Relaxed structures: SiGe

The amount of P in strained SiGe was varied, by putting it in place of one Ge atom in cells of 32, 16 and 8 atoms. In each cell the atoms and the lattice normal to the strained plane relaxed.

SiGe (Pmna), under -3% of biaxial strain in the (001) plane, relaxed in PBEsol (GPAW):
{"group": "Pmna", "cell": {"a": 3.813, "b": 7.626, "c": 5.681}, "sites": [["Ge", "4h", 0, 0.3687, 0.8803], ["Si", "4h", 0, 0.1183, 0.1301]]}

SiGe (Pmna), under -3% of biaxial strain in the (001) plane, relaxed in r2SCAN (VASP):
{"group": "Pmna", "cell": {"a": 3.813, "b": 7.626, "c": 5.668}, "sites": [["Ge", "4h", 0, 0.3689, 0.8801], ["Si", "4h", 0, 0.1186, 0.1299]]}

SiGe (Pmna), under -3% of biaxial strain in the (001) plane, relaxed in LDA (CP2K):
{"group": "Pmna", "cell": {"a": 3.813, "b": 7.626, "c": 5.549}, "sites": [["Ge", "4h", 0, 0.3698, 0.8792], ["Si", "4h", 0, 0.1197, 0.1291]]}

P substituting for Ge in SiGe (Pmna), under -3% of biaxial strain in the (001) plane, 6.25% P, relaxed in PBEsol (GPAW):
32
Lattice="-0.0072 7.6254 -5.6732 -0.0072 -7.6254 -5.6732 -7.6191 0 5.6636" pbc="T T T"
Si -5.656 -1.906 -5.657
Ge -1.934 -1.906 -5.72
Ge -1.969 1.918 -5.699
Si -5.674 1.896 -5.635
Si -5.662 -3.792 -4.281
Si -5.662 -0.02 -4.281
Ge -1.938 -3.823 -4.232
Ge -1.938 0.011 -4.232
Ge -1.966 3.831 -4.216
Ge -1.966 7.607 -4.216
Ge -7.582 -3.79 -2.854
Ge -7.582 -0.023 -2.854
Ge -7.575 3.792 -2.872
Si -3.858 -3.811 -2.818
Si -3.858 -0.002 -2.818
Si -3.883 3.816 -2.824
Si -3.869 -5.722 -1.456
Si -3.889 -1.906 -1.469
Si -3.869 1.909 -1.456
Si -3.845 5.719 -1.476
Ge -7.575 -5.704 -1.368
P -7.577 -1.906 -1.397
Ge -7.575 1.891 -1.368
Ge -7.577 5.719 -1.399
Si -5.725 -1.906 -0.019
Ge -1.976 -1.906 -0.038
Si -5.667 1.917 0.038
Ge -1.962 1.895 -0.026
Si -5.681 -3.81 1.363
Si -5.681 -0.003 1.363
Ge -7.568 0.021 2.801
Si -3.876 -0.003 2.849

P substituting for Ge in SiGe (Pmna), under -3% of biaxial strain in the (001) plane, 6.25% P, relaxed in LDA (CP2K):
32
Lattice="-0.0056 7.6254 -5.5425 -0.0056 -7.6254 -5.5425 -7.6207 0 5.5354" pbc="T T T"
Ge -1.931 -1.906 -5.575
Ge -1.955 1.915 -5.562
Si -5.666 -1.906 -5.53
Si -5.684 1.898 -5.512
Si -5.67 -3.794 -4.179
Si -5.67 -0.019 -4.179
Ge -1.93 -3.825 -4.137
Ge -1.93 0.012 -4.137
Ge -1.959 3.83 -4.127
Ge -1.959 7.608 -4.127
Ge -7.589 -3.795 -2.789
Si -3.848 -3.81 -2.757
Ge -7.589 -0.017 -2.789
Si -3.848 -0.002 -2.757
Ge -7.584 3.794 -2.798
Si -3.87 3.816 -2.762
Si -3.857 -5.721 -1.415
P -7.585 -1.906 -1.369
Si -3.877 -1.906 -1.429
Si -3.857 1.909 -1.415
Ge -7.586 5.719 -1.369
Si -3.837 5.719 -1.435
Ge -7.584 -5.705 -1.342
Ge -7.584 1.893 -1.342
Si -5.725 -1.906 -0.013
Ge -1.966 -1.906 -0.031
Si -5.678 1.915 0.031
Ge -1.95 1.897 -0.02
Si -5.691 -3.813 1.342
Si -5.691 0 1.342
Ge -7.578 0.018 2.744
Si -3.864 -0.003 2.781

P substituting for Ge in SiGe (Pmna), under -3% of biaxial strain in the (001) plane, 12.5% P, relaxed in PBEsol (GPAW):
16
Lattice="-0.0264 -3.8127 5.6573 0.0264 -3.8127 -5.6573 7.6263 3.8127 -0.0352" pbc="T T T"
Ge 5.698 -0.034 -4.23
Ge 0.081 -3.832 -2.835
Si 3.777 -3.804 -2.836
Si 3.812 -1.906 -1.473
P 0.048 -5.719 -1.366
Ge 0.055 -1.906 -1.344
Ge 5.627 1.906 -0.082
Si 1.893 -5.719 0.004
Si 2.008 -1.906 0.018
Ge 5.723 -1.906 -0.024
Si 1.942 -3.806 1.361
Si 1.942 -0.007 1.361
Ge 5.672 0.034 1.427
Ge 0.054 -3.794 2.823
Si 3.751 -3.822 2.821
Si 3.674 -1.906 4.163

P substituting for Ge in SiGe (Pmna), under -3% of biaxial strain in the (001) plane, 12.5% P, relaxed in LDA (CP2K):
16
Lattice="-0.0239 -3.8127 5.5192 0.0239 -3.8127 -5.5192 7.6262 3.8127 -0.0309" pbc="T T T"
Ge 5.703 -0.031 -4.131
Ge 0.069 -3.824 -2.766
Si 3.785 -3.805 -2.768
Si 3.813 -1.906 -1.431
P 0.042 -5.719 -1.341
Ge 0.047 -1.906 -1.318
Ge 5.642 1.906 -0.068
Si 1.894 -5.719 0.005
Si 1.991 -1.906 0.015
Ge 5.722 -1.906 -0.016
Si 1.934 -3.804 1.335
Si 1.934 -0.008 1.335
Ge 5.679 0.031 1.389
Ge 0.045 -3.801 2.753
Si 3.762 -3.82 2.751
Si 3.696 -1.906 4.071

P substituting for Ge in SiGe (Pmna), under -3% of biaxial strain in the (001) plane, 25% P, relaxed in PBEsol (GPAW):
8
Lattice="0 -3.8127 0 -0.0242 0 5.5719 -7.6263 0 0.0322" pbc="T T T"
Si -5.698 -1.906 0.027
Si -5.699 0 1.363
Ge -1.93 0 1.453
Si -3.878 0 2.79
Ge -7.556 0 2.861
Si -3.906 -1.906 4.13
P -7.59 -1.906 4.28
Ge -1.971 -1.906 5.545

P substituting for Ge in SiGe (Pmna), under -3% of biaxial strain in the (001) plane, 25% P, relaxed in r2SCAN (VASP):
8
Lattice="0 -3.8127 0 -0.0248 0 5.5632 -7.6263 0 0.0329" pbc="T T T"
Si -5.699 -1.906 0.026
Si -5.7 0 1.363
Ge -1.933 0 1.45
Si -3.877 0 2.787
Ge -7.56 0 2.854
Si -3.904 -1.906 4.127
P -7.588 -1.906 4.27
Ge -1.97 -1.906 5.539

P substituting for Ge in SiGe (Pmna), under -3% of biaxial strain in the (001) plane, 25% P, relaxed in LDA (CP2K):
8
Lattice="0 -3.8127 0 -0.0245 0 5.4364 -7.6263 0 0.0318" pbc="T T T"
Si -5.702 -1.906 0.025
Si -5.706 0 1.337
Ge -1.927 0 1.413
Si -3.868 0 2.72
Ge -7.567 0 2.787
Si -3.895 -1.906 4.038
P -7.598 -1.906 4.166
Ge -1.966 -1.906 5.419
